Relaxed structures: TaMoPt4Si6

In TaMoPt4Si6, one Si atom in 12 (site 3 of 6) was replaced by Ga or As. All runs used one cell of 24 atoms, in which the atoms and the lattice relaxed.

Ga substituting for Si (site 3 of 6) in TaMoPt4Si6 (Pm), 1 in 12, relaxed in PBE (VASP):
24
Lattice="-5.541 3.5465 0.0143 5.541 3.5465 -0.0143 0.0239 3.5465 -9.3544" pbc="T T T"
Pt 2.756 5.221 -9.044
Pt -2.785 5.419 -9.03
Si -4.681 7.093 -8.196
Si 0.886 7.093 -8.196
Si -0.997 5.32 -7.333
Si -0.997 8.866 -7.333
Pt 2.777 7.093 -6.697
Pt -2.765 7.093 -6.65
Ta -0.011 7.093 -5.652
Ta -0.007 3.546 -5.647
Si -3.667 5.314 -5.26
Si 1.874 5.325 -5.275
Si -0.971 5.328 -4.018
Si 4.57 5.311 -4.032
Mo -2.756 3.546 -3.683
Mo 2.764 3.546 -3.72
Pt 0.017 3.546 -2.683
Pt 0.067 7.093 -2.711
Si -3.782 5.32 -2.059
Si 1.759 5.319 -2.074
Si -1.873 3.546 -1.181
Ga 3.658 3.546 -1.148
Pt -0.004 1.807 -0.31
Pt -0.004 5.286 -0.31

As substituting for Si (site 3 of 6) in TaMoPt4Si6 (Pm), 1 in 12, relaxed in PBE (VASP):
24
Lattice="-5.5455 3.5806 0.0164 5.5455 3.5806 -0.0164 0.0275 3.5806 -9.2944" pbc="T T T"
Pt 2.782 5.301 -8.98
Pt -2.764 5.441 -8.964
Si -4.652 7.161 -8.147
Si 0.873 7.161 -8.119
Si -0.982 5.371 -7.247
Si -0.982 8.951 -7.247
Pt 2.799 7.161 -6.657
Pt -2.746 7.161 -6.624
Ta 0.02 3.581 -5.604
Ta 0.02 7.161 -5.599
Si 1.89 5.368 -5.261
Si -3.656 5.374 -5.245
Si -0.972 5.36 -4.021
Si 4.574 5.382 -4.037
Mo -2.761 3.581 -3.651
Mo 2.781 3.581 -3.671
Pt 0.025 7.161 -2.676
Pt 0.017 3.581 -2.647
Si -3.846 5.339 -2.09
Si 1.7 5.403 -2.106
Si -1.9 3.581 -1.162
As 3.617 3.581 -1.165
Pt 0.014 1.838 -0.299
Pt 0.014 5.323 -0.299
